Trigonal B3AlAsSb3 from first principles

This crystal was built from Ga3AlAsSb3 (P3m1; itself made from GaSb by substitution) by replacing Ga by B.

The geometry is from r2SCAN (our DFT code, 500 eV cutoff) under symmetry constraints. Values from the hybrid HSE06 (our DFT code) and PBEsol (our DFT code) follow a separate relaxation.

Computing times, on virtual CPUs of a shared AMD EPYC server
Method | k-points | One run
r2SCAN (our DFT code) | 12×12×3 | 70 s on 1 CPU
PBEsol (our DFT code) | 12×12×3 | 47 s on 1 CPU
r2SCAN+SOC (our DFT code) | 12×12×3 | 83 s on 2 CPUs
mBEEF (VASP) | 12×12×3 | not given
HSE12s (our DFT code) | 10×10×3 | 66 s on 6 CPUs
HSE06 (our DFT code) | 10×10×3 | 65 s on 6 CPUs
One run is the wall time to compute the 8-atom cell from scratch, at fixed geometry with those k-points, plus any analysis of its bands, orbitals and charges, which differs between methods.

The hardness isn't simulated, but is estimated as 0.151 times the shear modulus, by Teter's empirical rule. In tests on known covalent crystals, that was typically within 20% of the measured hardness, and at times 50% off. It leaves out the hardening of real samples by alloying, dopants and other defects. HSE06 tends to make a metal's bands too wide and its moments too large, so a GGA is often nearer to measurement. The density of states is a broadened average over interpolated bands, and can be 20% or more from the value at the Fermi level itself.

The crystal is trigonal, P3m1 (No. 156), with a = 3.743 Å, c = 12.800 Å. Its sites are Al 1b (1/3, 2/3, 0.5039); B 1c (2/3, 1/3, 0.2241), 1b (1/3, 2/3, 0.0103), 1c (2/3, 1/3, 0.7719); As 1b (1/3, 2/3, 0.1742); Sb 1c (2/3, 1/3, 0.4022), 1c (2/3, 1/3, 0.9509), 1b (1/3, 2/3, 0.7123).

Property | Method and value
Formation energy (eV/atom) | r2SCAN gives 0.311, HSE06 gives 0.305, PBEsol gives 0.366
Volume per atom (Å³) | r2SCAN gives 19.41, HSE06 gives 19.18, PBEsol gives 19.01
Bulk modulus (GPa) | HSE06 gives 90, PBEsol gives 86
Vickers hardness estimate (GPa) | HSE06 gives 9.0
Density of states at E_F (states/eV per atom) | r2SCAN gives 0.14, HSE06 gives 0.11, PBEsol gives 0.21
Shear modulus (GPa) | HSE06 gives 60

It has no band gap in r2SCAN. It has none in HSE12s or HSE06 either.

At 0 K, r2SCAN finds no imaginary vibration at the zone centre. In r2SCAN it is unstable against its elements.